Relaxed structures: Ti5Mo3C2N2

Shear strain was applied to Ti5Mo3C2N2 between [100] and [010]. The strain is the decrease of the right angle between them, in hundredths of a radian. Indices refer to the conventional cell of the ordered crystal (C2). On the tetragonal axes of the simpler crystal in which Ti and Mo aren't told apart, [010] is of the type <001> and [100] is of the type <110>. Only the atoms relaxed in the strained cells.

Ti5Mo3C2N2 (C2), relaxed in PBEsol (VASP):
{"group": "C2", "cell": {"a": 5.887, "b": 8.578, "c": 5.898, "beta": 90.71}, "sites": [["C", "2a", 0, 0.5054, 0], ["C", "2b", 0, 0.0001, 0.5], ["Mo", "2a", 0, 0.7455, 0], ["Mo", "4c", 0.2393, 0.4837, 0.2625], ["N", "4c", 0.244, 0.2466, 0.2526], ["Ti", "2a", 0, 0.2648, 0], ["Ti", "2b", 0, 0.2397, 0.5], ["Ti", "2b", 0, 0.7579, 0.5], ["Ti", "4c", 0.2298, 0.0131, 0.231]]}

Ti5Mo3C2N2 (C2), relaxed in optPBE-vdW (VASP):
{"group": "C2", "cell": {"a": 5.94, "b": 8.691, "c": 5.98, "beta": 90.74}, "sites": [["C", "2a", 0, 0.5063, 0], ["C", "2b", 0, 0.9992, 0.5], ["Mo", "2a", 0, 0.7471, 0], ["Mo", "4c", 0.237, 0.484, 0.2643], ["N", "4c", 0.2428, 0.246, 0.253], ["Ti", "2a", 0, 0.266, 0], ["Ti", "2b", 0, 0.2388, 0.5], ["Ti", "2b", 0, 0.7572, 0.5], ["Ti", "4c", 0.2265, 0.0127, 0.2282]]}

Ti5Mo3C2N2 (C2), +2.25% shear strain between [100] and [010], relaxed in r2SCAN (VASP):
12
Lattice="2.9934 4.3784 -0.0038 2.8968 -4.3113 -0.0037 0.0802 0.0008 -5.9531" pbc="T T T"
Mo 3.123 2.184 -5.886
Ti 1.373 0.119 -4.621
N 4.4 -2.172 -4.449
Mo 4.383 -0.117 -4.377
Ti 2.888 -2.255 -3.041
C 5.914 0.054 -2.987
Ti 2.942 2.269 -2.908
Mo 1.586 -0.104 -1.589
N 1.52 -2.177 -1.507
Ti 4.6 0.178 -1.346
Ti 2.995 -1.983 -0.071
C 2.954 0.099 -0.01

Ti5Mo3C2N2 (C2), +2.25% shear strain between [100] and [010], relaxed in PBEsol (VASP):
12
Lattice="2.9918 4.3219 0 2.8953 -4.2557 0 0.0727 0.0008 -5.8979" pbc="T T T"
Mo 3.072 2.139 -5.865
Ti 1.409 0.125 -4.539
N 4.409 -2.128 -4.403
Mo 4.403 -0.097 -4.351
Ti 2.925 -2.201 -2.973
C 5.916 0.066 -2.955
Ti 2.978 2.245 -2.916
Mo 1.553 -0.114 -1.552
N 1.501 -2.151 -1.484
Ti 4.554 0.167 -1.364
Ti 2.952 -1.984 -0.029
C 2.946 0.079 -0.008

Ti5Mo3C2N2 (C2), +2.25% shear strain between [100] and [010], relaxed in optPBE-vdW (VASP):
12
Lattice="3.0192 4.3787 -0.001 2.9218 -4.3116 -0.001 0.0754 0.0008 -5.979" pbc="T T T"
Mo 3.114 2.18 -5.936
Ti 1.403 0.122 -4.62
N 4.443 -2.164 -4.463
Mo 4.431 -0.099 -4.401
Ti 2.942 -2.237 -3.024
C 5.969 0.059 -2.997
Ti 2.995 2.268 -2.946
Mo 1.583 -0.108 -1.586
N 1.522 -2.182 -1.508
Ti 4.615 0.168 -1.367
Ti 2.99 -1.999 -0.04
C 2.974 0.088 -0.009

Ti5Mo3C2N2 (C2), +4.5% shear strain between [100] and [010], relaxed in r2SCAN (VASP):
12
Lattice="3.0417 4.412 -0.0039 2.8485 -4.2778 -0.0036 0.0802 0.0017 -5.9531" pbc="T T T"
Mo 3.171 2.214 -5.863
Ti 1.374 0.131 -4.623
N 4.372 -2.124 -4.444
Mo 4.378 -0.072 -4.376
Ti 2.839 -2.224 -3.057
C 5.908 0.118 -2.992
Ti 2.947 2.299 -2.886
Mo 1.587 -0.073 -1.593
N 1.495 -2.154 -1.501
Ti 4.605 0.235 -1.344
Ti 2.998 -1.947 -0.095
C 2.956 0.132 -0.016

Ti5Mo3C2N2 (C2), +4.5% shear strain between [100] and [010], relaxed in PBEsol (VASP):
12
Lattice="3.0401 4.355 0 2.8471 -4.2226 0 0.0727 0.0016 -5.8979" pbc="T T T"
Mo 3.117 2.17 -5.842
Ti 1.41 0.139 -4.542
N 4.383 -2.081 -4.398
Mo 4.4 -0.051 -4.352
Ti 2.881 -2.169 -2.987
C 5.911 0.131 -2.961
Ti 2.987 2.277 -2.895
Mo 1.552 -0.088 -1.556
N 1.476 -2.13 -1.478
Ti 4.557 0.22 -1.364
Ti 2.95 -1.95 -0.048
C 2.946 0.112 -0.015

Ti5Mo3C2N2 (C2), +4.5% shear strain between [100] and [010], relaxed in optPBE-vdW (VASP):
12
Lattice="3.0679 4.4123 -0.0011 2.8731 -4.2781 -0.001 0.0754 0.0017 -5.979" pbc="T T T"
Mo 3.165 2.21 -5.908
Ti 1.405 0.135 -4.622
N 4.416 -2.117 -4.458
Mo 4.429 -0.054 -4.403
Ti 2.89 -2.206 -3.044
C 5.963 0.125 -3.003
Ti 2.998 2.3 -2.919
Mo 1.582 -0.079 -1.589
N 1.497 -2.159 -1.501
Ti 4.617 0.223 -1.369
Ti 2.995 -1.965 -0.066
C 2.977 0.121 -0.016

Ti5Mo3C2N2 (C2), +6.75% shear strain between [100] and [010], relaxed in r2SCAN (VASP):
12
Lattice="3.0899 4.4455 -0.0039 2.8003 -4.2443 -0.0035 0.0802 0.0025 -5.9531" pbc="T T T"
Mo 3.212 2.246 -5.847
Ti 1.375 0.144 -4.625
N 4.343 -2.076 -4.44
Mo 4.37 -0.026 -4.373
Ti 2.796 -2.194 -3.068
C 5.903 0.182 -2.999
Ti 2.957 2.328 -2.871
Mo 1.589 -0.043 -1.598
N 1.471 -2.131 -1.494
Ti 4.611 0.292 -1.342
Ti 2.997 -1.911 -0.113
C 2.958 0.166 -0.022

Ti5Mo3C2N2 (C2), +6.75% shear strain between [100] and [010], relaxed in PBEsol (VASP):
12
Lattice="3.0883 4.3881 0 2.7988 -4.1895 0 0.0727 0.0025 -5.8979" pbc="T T T"
Mo 3.156 2.202 -5.825
Ti 1.413 0.154 -4.543
N 4.356 -2.033 -4.392
Mo 4.396 -0.004 -4.353
Ti 2.839 -2.138 -2.998
C 5.907 0.196 -2.968
Ti 2.999 2.308 -2.879
Mo 1.551 -0.064 -1.559
N 1.451 -2.109 -1.471
Ti 4.561 0.274 -1.364
Ti 2.945 -1.916 -0.063
C 2.947 0.146 -0.022

Ti5Mo3C2N2 (C2), +6.75% shear strain between [100] and [010], relaxed in optPBE-vdW (VASP):
12
Lattice="3.1166 4.4458 -0.0011 2.8244 -4.2446 -0.001 0.0754 0.0025 -5.979" pbc="T T T"
Mo 3.206 2.242 -5.891
Ti 1.406 0.149 -4.624
N 4.388 -2.068 -4.453
Mo 4.424 -0.007 -4.402
Ti 2.848 -2.175 -3.053
C 5.959 0.19 -3.009
Ti 3.009 2.331 -2.903
Mo 1.582 -0.05 -1.593
N 1.472 -2.137 -1.494
Ti 4.621 0.279 -1.368
Ti 2.99 -1.93 -0.082
C 2.978 0.154 -0.022
